Relaxed structures from a DFT study of C on Al's site in Al2O3 (R-3c)

They can include metastable forms and reference structures, such as a clean host or a free molecule. Learned potentials proposed many of the starting structures, and made any amorphous part.

A periodic cell (Al31CO48, charge -2, atomic moments summing to 0.7 μB), relaxed in r2SCAN:
80
Lattice="-4.7595 -8.2436 0 -9.5189 0 0 -4.7595 -2.7479 -8.6638" pbc="T T T"
Al -7.187 -4.207 -8.483
Al -14.213 -8.234 -8.412
Al -9.48 -8.203 -8.41
Al -11.888 -4.065 -8.442
C -4.917 -2.937 -8.109
O -13.688 -4.188 -7.673
O -6.312 -2.79 -7.658
O -13.268 -9.634 -7.585
O -8.395 -9.318 -7.597
O -11.143 -8.365 -7.571
O -15.788 -8.295 -7.571
O -13.521 -6.714 -7.602
O -8.789 -6.688 -7.574
O -11 -5.459 -7.582
O -6.238 -5.525 -7.597
O -8.794 -4.201 -7.586
O -11.146 -2.618 -7.57
Al -11.904 -6.853 -6.721
Al -7.115 -6.898 -6.723
Al -9.502 -2.706 -6.714
Al -9.498 -5.468 -6.256
Al -16.751 -9.655 -6.245
Al -11.778 -9.62 -6.216
Al -14.327 -5.384 -6.225
O -12.627 -5.567 -5.452
O -14.992 -9.707 -5.405
O -12.619 -8.112 -5.413
O -7.844 -8.094 -5.388
O -15.181 -6.84 -5.392
O -10.435 -6.83 -5.421
O -7.87 -5.591 -5.401
O -10.216 -3.995 -5.415
O -8.03 -2.731 -5.428
O -10.275 -9.627 -5.31
O -5.538 -4.071 -5.305
O -12.727 -2.732 -5.328
Al -9.507 -8.214 -4.562
Al -11.888 -4.096 -4.58
Al -7.134 -4.108 -4.552
Al -14.269 -8.218 -4.481
Al -4.75 -2.732 -4.31
Al -7.116 -6.852 -4.084
Al -11.901 -6.85 -4.091
Al -9.507 -2.712 -4.089
O -13.526 -6.939 -3.258
O -11.151 -5.373 -3.271
O -3.833 -4.105 -3.263
O -11.147 -2.872 -3.252
O -10.958 -8.182 -3.224
O -6.217 -8.22 -3.229
O -8.773 -6.947 -3.238
O -6.435 -5.371 -3.211
O -8.597 -4.098 -3.243
O -6.408 -2.833 -3.237
O -8.769 -1.253 -3.236
O -4.021 -1.231 -3.249
Al -2.373 -1.37 -2.475
Al -9.517 -5.478 -2.406
Al -4.747 -5.475 -2.438
Al -7.119 -1.335 -2.439
Al -11.912 -4.098 -1.967
Al -9.502 -8.238 -1.934
Al -7.114 -4.079 -1.936
Al -14.28 -8.254 -1.537
O -10.517 -1.545 -1.192
O -12.5 -8.31 -1.105
O -7.845 -8.343 -1.087
O -10.197 -6.746 -1.067
O -5.528 -6.643 -1.117
O -12.798 -5.452 -1.129
O -8.048 -5.454 -1.071
O -10.248 -4.253 -1.112
O -5.492 -4.197 -1.065
O -7.871 -2.606 -1.077
O -3.159 -2.646 -1.098
O -5.66 -1.36 -1.083
Al -7.136 -6.837 -0.258
Al -9.538 -2.81 -0.269
Al -11.85 -6.776 -0.203
Al -4.785 -2.731 -0.242

A periodic cell (Al75CO114, charge +1), relaxed in r2SCAN:
190
Lattice="7.1392 9.6176 4.3319 11.8987 -1.3739 -4.3319 -4.7595 10.9915 -4.3319" pbc="T T T"
O 7.788 8.487 -7.624
O 5.842 9.624 -7.624
C 7.143 9.618 -7.593
O 7.8 10.742 -7.624
Al 7.068 6.892 -6.15
Al 9.542 10.916 -6.151
Al 4.819 11.047 -6.151
O 8.776 4.26 -5.427
O 6.201 5.469 -5.409
O 10.966 5.511 -5.42
O 4.03 6.746 -5.409
O 8.777 6.796 -5.447
O 1.675 8.361 -5.419
O 11.188 8.359 -5.409
O 3.882 9.615 -5.448
O 1.686 10.883 -5.427
O 11.207 10.877 -5.409
O 8.771 12.445 -5.448
O 4.02 12.509 -5.409
O 10.966 13.712 -5.427
O 6.211 13.751 -5.409
O 8.789 14.983 -5.42
O 6.381 8.272 -5.305
O 8.691 9.631 -5.305
O 6.357 10.952 -5.305
Al 7.136 4.116 -4.565
Al 11.89 4.143 -4.574
Al 0.028 8.245 -4.574
Al 2.381 12.376 -4.565
Al 11.912 12.363 -4.564
Al 9.512 16.467 -4.574
Al 4.773 8.236 -4.543
Al 9.526 8.257 -4.543
Al 7.131 12.363 -4.544
Al 7.143 9.618 -4.255
Al 11.895 17.779 -4.15
Al 11.835 1.422 -4.15
Al 4.751 5.49 -4.075
Al 9.512 5.505 -4.092
Al 2.396 9.623 -4.092
Al 11.914 9.611 -4.074
Al -2.3 9.653 -4.15
Al 9.521 13.727 -4.092
Al 4.764 13.754 -4.074
O 8.164 -0.039 -3.263
O 10.247 1.236 -3.256
O 12.608 2.824 -3.253
O 10.438 4.119 -3.258
O 7.865 5.387 -3.254
O 10.259 6.971 -3.251
O 3.293 8.243 -3.251
O -1.473 8.283 -3.253
O 0.733 9.514 -3.258
O -1.668 11.121 -3.256
O 3.118 11.109 -3.255
O 10.446 12.359 -3.254
O -1.731 13.563 -3.263
O 7.878 13.64 -3.251
O 10.258 15.221 -3.258
O 14.996 15.331 -3.262
O 12.85 16.497 -3.256
O 10.295 17.748 -3.253
O 7.877 2.855 -3.248
O 5.682 4.115 -3.242
O 3.099 5.375 -3.239
O 12.629 5.37 -3.243
O 5.462 6.948 -3.202
O 0.721 6.991 -3.244
O 8.078 8.243 -3.231
O 12.84 8.237 -3.238
O 5.485 9.497 -3.231
O 10.296 9.497 -3.202
O 7.866 11.116 -3.23
O 12.64 11.105 -3.242
O 0.919 12.364 -3.248
O 5.671 12.409 -3.202
O 3.107 13.635 -3.242
O 12.633 13.636 -3.248
O 5.491 15.242 -3.239
O 8.079 16.493 -3.244
Al 4.773 2.747 -2.409
Al 14.255 2.714 -2.407
Al 9.518 2.761 -2.392
Al -2.393 6.912 -2.406
Al 2.38 6.871 -2.403
Al 7.139 6.888 -2.419
Al 11.903 6.867 -2.403
Al 0.016 10.99 -2.393
Al 4.781 10.987 -2.421
Al 9.51 10.98 -2.419
Al 14.279 11.001 -2.409
Al 2.378 15.107 -2.409
Al 7.145 15.116 -2.402
Al 11.894 15.105 -2.393
Al 9.567 19.23 -2.406
Al 4.806 -0.011 -1.951
Al 16.65 12.409 -1.951
Al -0.028 16.457 -1.95
Al 2.372 4.117 -1.919
Al 7.142 4.131 -1.918
Al 11.893 4.119 -1.917
Al 4.765 8.248 -1.925
Al 9.519 8.244 -1.925
Al 14.293 8.236 -1.919
Al 0.005 8.254 -1.917
Al 2.391 12.362 -1.918
Al 7.147 12.362 -1.926
Al 11.896 12.362 -1.918
Al 4.765 16.501 -1.919
Al 9.531 16.482 -1.917
O 4.075 1.474 -1.099
O 6.22 2.754 -1.079
O -0.741 4.022 -1.096
O 4.017 3.992 -1.067
O 8.791 4.025 -1.077
O 1.64 5.598 -1.078
O 6.413 5.6 -1.074
O 11.18 5.607 -1.075
O 15.932 5.589 -1.096
O 3.828 6.868 -1.072
O 8.604 6.867 -1.072
O 13.376 6.862 -1.078
O 1.651 8.128 -1.074
O 6.411 8.125 -1.071
O 11.182 8.123 -1.071
O 4.03 9.728 -1.072
O 8.802 9.73 -1.071
O 13.579 9.724 -1.068
O 1.474 10.988 -1.077
O 6.216 10.999 -1.072
O 10.988 10.995 -1.074
O 15.73 11.033 -1.099
O 4.027 12.26 -1.073
O 8.795 12.259 -1.072
O 13.549 12.252 -1.079
O 1.659 13.849 -1.079
O 11.163 13.842 -1.077
O 6.419 13.864 -1.072
O 3.833 15.139 -1.067
O 8.598 15.119 -1.075
O 1.624 16.348 -1.099
O 6.414 16.394 -1.078
O 6.238 19.244 -1.096
O 1.433 2.713 -1.045
O 15.978 8.126 -1.045
O 4.018 18.015 -1.045
Al 2.467 1.372 -0.309
Al 4.758 5.491 -0.254
Al 7.143 9.618 -0.279
Al 11.91 9.617 -0.254
Al 16.622 9.692 -0.309
Al 4.761 13.748 -0.254
Al 2.34 17.791 -0.308
Al 9.525 5.502 -0.237
Al 2.387 9.613 -0.237
Al 9.517 13.739 -0.237
Al 4.76 2.742 0.247
Al 2.38 6.861 0.243
Al 7.142 6.863 0.227
Al 11.912 6.872 0.243
Al 4.758 10.997 0.225
Al 9.529 10.994 0.227
Al 14.289 10.993 0.246
Al 2.38 15.12 0.247
Al 7.136 15.121 0.243
O 5.475 4.217 1.085
O 3.289 5.471 1.081
O 8.061 5.509 1.106
O 5.487 6.741 1.078
O 10.254 6.766 1.096
O 3.118 8.35 1.096
O 7.875 8.357 1.077
O 12.662 8.354 1.081
O 5.685 9.615 1.077
O 10.463 9.623 1.078
O 3.125 10.878 1.106
O 7.869 10.883 1.077
O 12.654 10.874 1.084
O 5.479 12.491 1.078
O 10.243 12.468 1.106
O 8.057 13.739 1.096
O 3.3 13.763 1.085
O 5.479 15.03 1.081
Al 4.772 8.229 1.886
Al 9.532 8.259 1.887
Al 7.125 12.366 1.887
Al 7.143 9.618 2.342
O 6.239 8.219 3.225
O 8.807 9.535 3.225
O 6.383 11.101 3.225

A periodic cell (Al75CO114, charge -1), relaxed in r2SCAN:
190
Lattice="7.1392 9.6176 4.3319 11.8987 -1.3739 -4.3319 -4.7595 10.9915 -4.3319" pbc="T T T"
O 7.948 7.966 -7.653
O 5.375 9.807 -7.655
O 7.847 10.941 -7.603
C 7.246 9.972 -7.029
Al 7.14 7.021 -6.267
Al 4.809 10.96 -6.259
Al 9.577 10.942 -6.143
O 8.79 4.231 -5.415
O 6.214 5.505 -5.424
O 10.976 5.497 -5.42
O 4.014 6.75 -5.401
O 8.804 6.76 -5.414
O 1.645 8.352 -5.422
O 11.188 8.352 -5.413
O 3.827 9.611 -5.419
O 1.645 10.879 -5.415
O 11.225 10.881 -5.405
O 4.026 12.479 -5.426
O 8.779 12.457 -5.438
O 10.973 13.719 -5.425
O 6.215 13.754 -5.406
O 8.791 14.99 -5.42
O 6.377 8.258 -5.258
O 8.738 9.666 -5.253
O 6.337 10.972 -5.309
Al 7.132 4.144 -4.59
Al 11.892 4.15 -4.575
Al 0.003 8.237 -4.577
Al 4.761 8.239 -4.551
Al 2.387 12.361 -4.586
Al 11.917 12.37 -4.559
Al 9.531 16.484 -4.571
Al 9.532 8.236 -4.543
Al 7.131 12.375 -4.54
Al 7.138 9.609 -4.266
Al 11.805 1.456 -4.175
Al 4.763 5.501 -4.094
Al 9.508 5.501 -4.101
Al -2.384 9.59 -4.085
Al 2.386 9.615 -4.101
Al 11.915 9.609 -4.079
Al 4.755 13.734 -4.093
Al 9.526 13.737 -4.09
Al 11.925 17.879 -4.078
O 8.017 0.029 -3.256
O 10.229 1.3 -3.271
O 12.611 2.842 -3.261
O 7.857 2.873 -3.254
O 10.438 4.125 -3.254
O 0.737 6.97 -3.251
O -1.432 8.229 -3.258
O 0.73 9.505 -3.256
O 3.107 11.103 -3.253
O 0.911 12.358 -3.252
O 10.438 12.354 -3.256
O -1.71 13.577 -3.254
O 3.098 13.625 -3.257
O 7.879 13.635 -3.251
O 12.622 13.623 -3.254
O 5.491 15.223 -3.253
O 10.259 15.219 -3.251
O 15.005 15.162 -3.263
O 8.066 16.48 -3.252
O 12.817 16.5 -3.251
O 10.248 17.747 -3.256
O 5.674 4.121 -3.249
O 3.104 5.37 -3.243
O 7.861 5.39 -3.25
O 12.631 5.374 -3.248
O 5.452 6.947 -3.186
O 10.262 6.967 -3.246
O 3.287 8.24 -3.245
O 8.084 8.244 -3.226
O 12.829 8.229 -3.249
O 5.48 9.5 -3.23
O 10.305 9.493 -3.191
O -1.692 11.12 -3.239
O 7.859 11.114 -3.232
O 12.636 11.102 -3.245
O 5.67 12.401 -3.205
Al 4.765 2.749 -2.412
Al 9.505 2.748 -2.402
Al 14.261 2.727 -2.408
Al -2.41 6.882 -2.416
Al 2.383 6.863 -2.407
Al 7.136 6.889 -2.424
Al 11.899 6.862 -2.403
Al 0.007 10.977 -2.404
Al 4.773 10.981 -2.42
Al 9.505 10.975 -2.418
Al 14.278 10.987 -2.408
Al 2.38 15.11 -2.408
Al 7.143 15.109 -2.407
Al 11.927 15.129 -2.398
Al 9.534 19.241 -2.414
Al 4.771 -0.017 -1.942
Al 2.372 4.114 -1.924
Al 7.136 4.129 -1.933
Al 11.891 4.116 -1.923
Al -0.001 8.236 -1.932
Al 4.765 8.243 -1.928
Al 9.514 8.241 -1.922
Al 14.272 8.238 -1.935
Al 2.386 12.357 -1.931
Al 7.142 12.351 -1.923
Al 11.893 12.365 -1.923
Al 16.641 12.378 -1.947
Al -0.003 16.482 -1.924
Al 4.765 16.473 -1.941
Al 9.525 16.485 -1.927
O 4.054 1.477 -1.094
O 1.443 2.726 -1.058
O 6.214 2.748 -1.085
O -0.735 4.039 -1.113
O 4.018 3.995 -1.069
O 8.786 4.012 -1.086
O 1.645 5.596 -1.081
O 6.409 5.597 -1.073
O 11.173 5.601 -1.085
O 15.929 5.599 -1.089
O 3.827 6.863 -1.073
O 8.599 6.864 -1.077
O 13.357 6.86 -1.087
O 1.646 8.121 -1.084
O 6.41 8.125 -1.07
O 11.173 8.12 -1.075
O 15.909 8.128 -1.116
O 4.028 9.721 -1.078
O 8.794 9.728 -1.07
O 13.541 9.728 -1.094
O 1.471 10.98 -1.085
O 6.215 10.989 -1.069
O 10.976 10.996 -1.074
O 15.725 11.002 -1.097
O 4.027 12.247 -1.084
O 8.792 12.255 -1.073
O 13.545 12.259 -1.085
O 1.656 13.844 -1.086
O 6.42 13.848 -1.077
O 11.167 13.843 -1.081
O 3.842 15.097 -1.103
O 8.599 15.11 -1.083
O 1.65 16.367 -1.091
O 6.416 16.37 -1.091
O 4.049 17.954 -1.137
O 6.217 19.241 -1.078
Al 2.444 1.358 -0.295
Al 16.611 9.617 -0.254
Al 4.76 13.734 -0.254
Al 4.759 5.492 -0.242
Al 9.52 5.493 -0.246
Al 2.385 9.604 -0.245
Al 7.138 9.61 -0.245
Al 11.896 9.613 -0.249
Al 9.523 13.739 -0.241
Al 2.408 17.845 -0.233
Al 4.759 2.742 0.244
Al 2.383 6.859 0.239
Al 7.138 6.863 0.234
Al 11.905 6.863 0.237
Al 4.753 10.984 0.231
Al 9.521 10.986 0.234
Al 14.264 11.009 0.239
Al 2.381 15.103 0.238
Al 7.136 15.111 0.239
O 5.477 4.218 1.087
O 3.293 5.474 1.082
O 8.06 5.485 1.072
O 5.483 6.747 1.083
O 10.259 6.751 1.071
O 3.107 8.342 1.076
O 7.867 8.353 1.084
O 12.63 8.351 1.081
O 5.679 9.614 1.082
O 10.439 9.61 1.087
O 3.104 10.875 1.077
O 7.87 10.875 1.083
O 12.617 10.881 1.077
O 5.481 12.477 1.071
O 10.241 12.467 1.099
O 3.3 13.727 1.073
O 8.059 13.731 1.088
O 5.483 15.003 1.075
Al 4.756 8.238 1.931
Al 9.517 8.226 1.921
Al 7.126 12.353 1.889
Al 7.128 9.613 2.407
O 6.215 8.241 3.245
O 6.385 11.127 3.222
O 8.784 9.521 3.256

A periodic cell (Al75CO114, charge -3), relaxed in r2SCAN:
190
Lattice="7.1392 9.6176 4.3319 11.8987 -1.3739 -4.3319 -4.7595 10.9915 -4.3319" pbc="T T T"
O 7.219 8.729 -8.123
O 5.208 9.799 -7.612
O 8.206 11.129 -7.631
C 8.081 8.169 -7.357
Al 4.902 10.926 -6.258
Al 9.401 10.911 -6.283
Al 7.118 6.968 -6.143
O 8.793 4.219 -5.419
O 6.217 5.494 -5.411
O 11.003 5.476 -5.412
O 4.015 6.751 -5.401
O 11.193 8.345 -5.405
O 1.661 8.357 -5.419
O 3.816 9.63 -5.395
O 1.645 10.894 -5.406
O 11.17 10.88 -5.414
O 4.05 12.48 -5.419
O 8.805 12.488 -5.409
O 10.987 13.749 -5.414
O 6.228 13.76 -5.396
O 8.792 15.008 -5.414
O 8.832 6.696 -5.344
O 8.688 9.587 -5.327
O 6.376 10.959 -5.29
O 6.33 8.267 -5.242
Al 7.147 4.136 -4.577
Al 11.904 4.099 -4.57
Al 0.044 8.224 -4.568
Al 9.53 8.23 -4.554
Al 2.41 12.369 -4.589
Al 7.151 12.363 -4.558
Al 11.891 12.361 -4.592
Al 9.529 16.494 -4.576
Al 4.732 8.253 -4.537
Al 7.135 9.613 -4.296
Al 4.762 5.502 -4.092
Al 9.535 5.489 -4.081
Al 2.391 9.636 -4.1
Al 11.889 9.626 -4.095
Al -2.208 9.678 -4.077
Al 4.776 13.739 -4.095
Al 9.521 13.739 -4.104
Al 11.944 17.902 -4.063
Al 11.91 1.321 -4.048
O 7.954 0.078 -3.261
O 7.869 2.881 -3.255
O 12.627 2.878 -3.254
O 5.685 4.124 -3.258
O 3.108 5.384 -3.253
O 0.766 6.965 -3.256
O -1.37 8.207 -3.255
O 12.819 8.249 -3.252
O 12.632 11.111 -3.257
O -1.528 11.175 -3.283
O 0.967 12.384 -3.251
O 3.127 13.643 -3.252
O 12.629 13.627 -3.254
O -1.565 13.694 -3.273
O 15.022 15.219 -3.288
O 12.798 16.462 -3.273
O 10.23 17.737 -3.26
O 10.25 1.286 -3.25
O 10.441 4.12 -3.24
O 7.871 5.388 -3.239
O 12.631 5.39 -3.245
O 5.453 6.945 -3.18
O 10.268 6.971 -3.228
O 3.29 8.25 -3.242
O 8.079 8.24 -3.228
O 0.758 9.514 -3.24
O 5.478 9.504 -3.214
O 10.286 9.498 -3.202
O 3.127 11.116 -3.244
O 7.874 11.111 -3.236
O 5.679 12.412 -3.194
O 10.444 12.367 -3.248
O 7.877 13.642 -3.243
O 5.491 15.238 -3.244
O 10.245 15.218 -3.247
O 8.054 16.489 -3.25
Al 9.521 2.726 -2.399
Al 14.285 2.714 -2.42
Al 4.76 2.76 -2.411
Al -2.396 6.895 -2.407
Al 2.394 6.872 -2.404
Al 7.138 6.892 -2.414
Al 11.902 6.872 -2.398
Al 0.03 11.024 -2.392
Al 4.787 10.99 -2.415
Al 9.505 10.983 -2.418
Al 14.279 10.997 -2.412
Al 2.385 15.119 -2.413
Al 7.142 15.116 -2.405
Al 11.907 15.123 -2.412
Al 9.562 19.269 -2.424
Al 4.774 0.014 -1.934
Al 2.386 4.13 -1.941
Al 7.152 4.135 -1.933
Al 11.907 4.119 -1.925
Al 0.01 8.238 -1.924
Al 4.774 8.26 -1.921
Al 9.51 8.25 -1.925
Al 14.265 8.256 -1.936
Al 2.401 12.375 -1.935
Al 7.146 12.358 -1.931
Al 11.892 12.369 -1.939
Al 16.667 12.365 -1.924
Al -0.016 16.495 -1.943
Al 4.759 16.506 -1.916
Al 9.526 16.497 -1.938
O 4.057 1.513 -1.104
O 1.473 2.778 -1.133
O 6.239 2.759 -1.091
O -0.728 4.007 -1.087
O 4.051 4.034 -1.114
O 8.796 4.019 -1.081
O 1.657 5.61 -1.087
O 6.425 5.608 -1.081
O 11.175 5.608 -1.076
O 15.893 5.593 -1.11
O 3.83 6.88 -1.083
O 8.605 6.87 -1.071
O 13.349 6.877 -1.087
O 1.652 8.132 -1.085
O 6.418 8.136 -1.066
O 11.169 8.13 -1.072
O 15.891 8.141 -1.141
O 4.024 9.736 -1.077
O 8.791 9.734 -1.065
O 13.523 9.745 -1.113
O 1.472 11.003 -1.085
O 6.22 11.001 -1.07
O 10.975 11.002 -1.086
O 15.724 11.001 -1.095
O 4.035 12.262 -1.076
O 8.793 12.262 -1.08
O 13.545 12.269 -1.091
O 1.658 13.852 -1.087
O 6.42 13.857 -1.076
O 11.171 13.851 -1.089
O 3.845 15.113 -1.094
O 8.601 15.119 -1.089
O 1.641 16.361 -1.106
O 6.418 16.376 -1.085
O 4.024 17.986 -1.087
O 6.269 19.221 -1.089
Al 4.764 5.504 -0.253
Al 2.324 17.852 -0.276
Al 2.394 1.431 -0.227
Al 9.524 5.5 -0.235
Al 2.378 9.621 -0.245
Al 7.136 9.628 -0.206
Al 11.895 9.625 -0.246
Al 16.608 9.607 -0.213
Al 4.767 13.745 -0.239
Al 9.519 13.744 -0.248
Al 4.792 2.756 0.234
Al 2.374 6.863 0.236
Al 7.136 6.879 0.24
Al 11.904 6.88 0.247
Al 4.763 10.997 0.24
Al 9.516 10.993 0.241
Al 14.256 11.024 0.232
Al 2.383 15.119 0.237
Al 7.142 15.111 0.243
O 5.463 6.747 1.039
O 5.508 4.243 1.068
O 3.295 5.491 1.071
O 8.064 5.505 1.084
O 10.254 6.768 1.091
O 3.088 8.356 1.059
O 7.873 8.356 1.086
O 12.637 8.364 1.081
O 5.672 9.63 1.065
O 10.459 9.617 1.068
O 3.099 10.892 1.066
O 7.871 10.883 1.086
O 12.61 10.903 1.066
O 5.492 12.485 1.085
O 10.254 12.486 1.066
O 3.302 13.743 1.075
O 8.06 13.744 1.071
O 5.489 15.009 1.082
Al 4.729 8.251 1.898
Al 9.517 8.262 1.934
Al 7.148 12.355 1.947
Al 7.153 9.588 2.508
O 6.124 8.15 3.078
O 8.894 9.546 3.185
O 6.402 11.098 3.256

A periodic cell (Al75CO114, charge -2, atomic moments summing to 0.7 μB), relaxed in r2SCAN:
190
Lattice="7.1392 9.6176 4.3319 11.8987 -1.3739 -4.3319 -4.7595 10.9915 -4.3319" pbc="T T T"
O 7.349 9.102 -7.861
O 5.191 9.763 -7.608
O 8.224 11.203 -7.611
C 8.025 8.266 -7.343
Al 4.884 10.918 -6.258
Al 9.408 10.931 -6.264
Al 7.091 6.909 -6.133
O 8.782 4.225 -5.422
O 6.204 5.473 -5.409
O 10.984 5.485 -5.417
O 4.019 6.748 -5.411
O 8.804 6.718 -5.378
O 11.185 8.342 -5.405
O 1.655 8.352 -5.42
O 3.812 9.62 -5.392
O 1.638 10.886 -5.405
O 11.162 10.874 -5.419
O 4.045 12.474 -5.417
O 8.802 12.493 -5.399
O 10.983 13.747 -5.41
O 6.222 13.757 -5.399
O 8.792 15.009 -5.416
O 6.346 8.247 -5.255
O 8.689 9.585 -5.333
O 6.37 10.947 -5.297
Al 7.139 4.118 -4.567
Al 11.899 4.112 -4.569
Al 0.043 8.219 -4.57
Al 2.405 12.36 -4.588
Al 7.141 12.357 -4.561
Al 11.884 12.355 -4.591
Al 9.513 16.487 -4.575
Al 4.737 8.248 -4.541
Al 9.528 8.234 -4.544
Al 7.134 9.609 -4.295
Al 11.903 1.349 -4.055
Al 4.752 5.494 -4.085
Al 9.521 5.488 -4.083
Al -2.211 9.646 -4.143
Al 2.387 9.629 -4.095
Al 11.891 9.621 -4.095
Al 4.769 13.732 -4.095
Al 9.515 13.735 -4.101
Al 11.879 17.89 -4.068
O 7.961 0.067 -3.252
O 10.246 1.274 -3.251
O 7.864 2.875 -3.253
O 12.625 2.893 -3.254
O 5.68 4.119 -3.253
O 3.1 5.386 -3.254
O 0.744 6.97 -3.252
O -1.411 8.224 -3.259
O 12.819 8.244 -3.251
O -1.584 11.129 -3.279
O 12.629 11.109 -3.257
O 0.952 12.37 -3.251
O 12.628 13.632 -3.252
O -1.552 13.687 -3.263
O 10.247 15.22 -3.251
O 15 15.245 -3.272
O 12.838 16.497 -3.264
O 10.209 17.729 -3.257
O 10.431 4.12 -3.243
O 7.862 5.388 -3.244
O 12.624 5.396 -3.248
O 5.45 6.94 -3.184
O 10.257 6.967 -3.237
O 3.284 8.242 -3.24
O 8.075 8.237 -3.229
O 0.741 9.508 -3.246
O 5.476 9.494 -3.219
O 10.283 9.495 -3.204
O 3.12 11.107 -3.242
O 7.871 11.107 -3.239
O 5.675 12.403 -3.195
O 10.443 12.365 -3.249
O 3.119 13.634 -3.25
O 7.872 13.639 -3.242
O 5.481 15.233 -3.243
O 8.044 16.483 -3.249
Al 9.517 2.721 -2.398
Al 14.279 2.712 -2.42
Al 4.754 2.755 -2.409
Al -2.393 6.883 -2.404
Al 2.384 6.871 -2.4
Al 7.133 6.889 -2.415
Al 11.896 6.871 -2.4
Al 0.007 11.014 -2.396
Al 4.781 10.984 -2.416
Al 9.503 10.981 -2.422
Al 14.275 10.988 -2.406
Al 2.381 15.104 -2.415
Al 7.135 15.11 -2.406
Al 11.898 15.118 -2.409
Al 9.548 19.264 -2.416
Al 4.773 0.015 -1.939
Al 2.385 4.133 -1.941
Al 7.144 4.13 -1.927
Al 11.901 4.12 -1.926
Al 0.005 8.243 -1.922
Al 9.506 8.247 -1.924
Al 14.265 8.247 -1.938
Al 4.767 8.253 -1.922
Al 2.392 12.361 -1.933
Al 7.141 12.356 -1.933
Al 11.888 12.365 -1.935
Al 16.66 12.359 -1.919
Al -0.026 16.483 -1.946
Al 4.757 16.495 -1.919
Al 9.517 16.491 -1.934
O 4.046 1.501 -1.099
O 1.471 2.78 -1.138
O 6.232 2.751 -1.087
O -0.732 4.014 -1.085
O 4.046 4.03 -1.111
O 8.787 4.015 -1.078
O 1.652 5.613 -1.087
O 6.419 5.607 -1.073
O 11.168 5.607 -1.076
O 15.921 5.6 -1.085
O 3.829 6.876 -1.074
O 8.6 6.867 -1.069
O 13.347 6.871 -1.087
O 1.649 8.132 -1.083
O 6.412 8.132 -1.065
O 11.163 8.125 -1.073
O 15.899 8.129 -1.137
O 4.026 9.73 -1.071
O 8.789 9.731 -1.067
O 13.525 9.736 -1.108
O 1.463 10.994 -1.084
O 6.215 10.995 -1.068
O 10.972 10.997 -1.086
O 15.724 10.993 -1.091
O 4.029 12.257 -1.074
O 8.787 12.258 -1.081
O 13.54 12.26 -1.088
O 1.653 13.843 -1.085
O 11.163 13.849 -1.089
O 6.412 13.855 -1.076
O 3.835 15.116 -1.079
O 8.593 15.118 -1.088
O 1.628 16.339 -1.105
O 6.408 16.376 -1.081
O 4.013 17.99 -1.058
O 6.261 19.214 -1.106
Al 4.761 5.502 -0.25
Al 2.321 17.778 -0.298
Al 2.39 1.442 -0.222
Al 9.518 5.493 -0.237
Al 2.378 9.618 -0.243
Al 7.136 9.623 -0.23
Al 11.892 9.62 -0.25
Al 16.617 9.601 -0.209
Al 4.763 13.736 -0.238
Al 9.512 13.741 -0.249
Al 4.795 2.754 0.233
Al 2.374 6.867 0.241
Al 7.135 6.872 0.237
Al 11.898 6.875 0.246
Al 4.76 10.991 0.242
Al 9.516 10.998 0.234
Al 14.257 11.012 0.236
Al 2.377 15.095 0.244
Al 7.134 15.109 0.241
O 5.506 4.245 1.068
O 3.299 5.494 1.08
O 8.059 5.505 1.099
O 5.479 6.759 1.078
O 10.242 6.765 1.095
O 3.098 8.35 1.072
O 7.866 8.354 1.086
O 12.63 8.361 1.08
O 5.682 9.62 1.086
O 10.449 9.62 1.069
O 3.101 10.886 1.071
O 7.868 10.882 1.083
O 12.607 10.896 1.069
O 5.489 12.48 1.088
O 10.25 12.486 1.065
O 3.299 13.739 1.083
O 8.055 13.746 1.07
O 5.48 15.008 1.082
Al 4.748 8.251 1.928
Al 9.514 8.266 1.906
Al 7.146 12.366 1.945
Al 7.15 9.622 2.443
O 6.205 8.205 3.214
O 8.859 9.527 3.204
O 6.408 11.1 3.261
